Relaxed structures: CsRbPb2I6

In CsRbPb2I6, every I atom was replaced by Cl or Br. Each began in the structure of CsRbPb2I6, and the atoms and the lattice relaxed within its symmetry.

CsRbPb2Cl6 (P4/mmm), unstable to distortion according to a learned potential, relaxed in PBEsol (VASP):
{"group": "P4/mmm", "cell": {"a": 5.615, "c": 11.231}, "sites": [["Cl", "1a", 0, 0, 0], ["Cl", "1b", 0, 0, 0.5], ["Cl", "4i", 0, 0.5, 0.2449], ["Cs", "1d", 0.5, 0.5, 0.5], ["Pb", "2g", 0, 0, 0.2489], ["Rb", "1c", 0.5, 0.5, 0]]}

CsRbPb2Br6 (P4/mmm), held on the lattice of CsRbPb2I6, relaxed in PBEsol (VASP):
{"group": "P4/mmm", "cell": {"a": 6.257, "c": 12.513}, "sites": [["Br", "1a", 0, 0, 0], ["Br", "1b", 0, 0, 0.5], ["Br", "4i", 0, 0.5, 0.2474], ["Cs", "1d", 0.5, 0.5, 0.5], ["Pb", "2g", 0, 0, 0.2488], ["Rb", "1c", 0.5, 0.5, 0]]}
